AlB7Sb8 (P-6m2)

This crystal was modelled from AlB7N8 (P-6m2; itself made from BN by substitution) by replacing N by Sb.

Method
We optimised the atoms and lattice with plane-wave PBE+D3(BJ) in Quantum ESPRESSO, keeping the symmetry.

Computing times, on virtual CPUs of a shared server
Method | k-points | One run
PBE+D3(BJ) (Quantum ESPRESSO) | 5×5×4 | 1.9 min on 8 CPUs
r2SCAN+rVV10 (VASP) | 5×5×4 | not given
One run is the wall time to compute the 16-atom cell from scratch, at fixed geometry with those k-points, plus any analysis of its bands, orbitals and charges, which differs between methods.

The cell's proportions changed by 35% as it relaxed. A machine-learned potential finds that this structure, once disturbed, distorts and gains at least 561 meV per atom. The density of states is a broadened average over interpolated bands, and can be 20% or more from the value at the Fermi level itself. The orbitals' densities at the program's own Fermi level add up to more than the PBE+D3(BJ) density of states. Two such values in three are over 10% too low, and some by half.

Structure
The crystal is hexagonal (P-6m2). Its primitive cell in POSCAR format:
AlB7Sb8
1.0
7.6145 0 0
-3.8073 6.5944 0
0 0 7.2242
B Sb Al
7 8 1
Direct
0.6666 0.8333 0.5
0.6691 0.8345 0
0.6667 0.3333 0.5
0.1667 0.8333 0.5
0.1655 0.8345 0
0.1667 0.3334 0.5
0.1655 0.3309 0
0 0 0
0.8335 0.1665 0.5
0.0303 0.5152 0
0.8335 0.667 0.5
0.4848 0.9697 0
0.333 0.1665 0.5
0.4848 0.5152 0
0.3333 0.6667 0.5
0.6667 0.3333 0

Stability
In PBE+D3(BJ) it is unstable against its elements.

Properties
Property | PBE+D3(BJ)
Formation energy (eV/atom) | 0.920
Volume per atom (Å³) | 22.67
Density of states within 0.4 eV of E_F (states/eV per atom) | 0.11

It has no band gap in PBE+D3(BJ), and the states at the Fermi level are mainly Sb p and B p.